Relaxed structures: PbTe

Biaxial strain was applied to PbTe in the (001) plane. Positive strain is tensile. The atoms and the rest of the lattice relaxed, so that the only stress is the imposed one.

PbTe (Fm-3m), -0.5% biaxial strain in the (001) plane, relaxed in PBEsol (VASP):
{"group": "I4/mmm", "cell": {"a": 4.534, "c": 6.446}, "sites": [["Pb", "2a", 0, 0, 0], ["Te", "2b", 0, 0, 0.5]]}

PbTe (Fm-3m), +1% biaxial strain in the (001) plane, other dimensions held, relaxed in PBEsol (VASP):
{"group": "I4/mmm", "cell": {"a": 4.602, "c": 6.444}, "sites": [["Pb", "2a", 0, 0, 0], ["Te", "2b", 0, 0, 0.5]]}
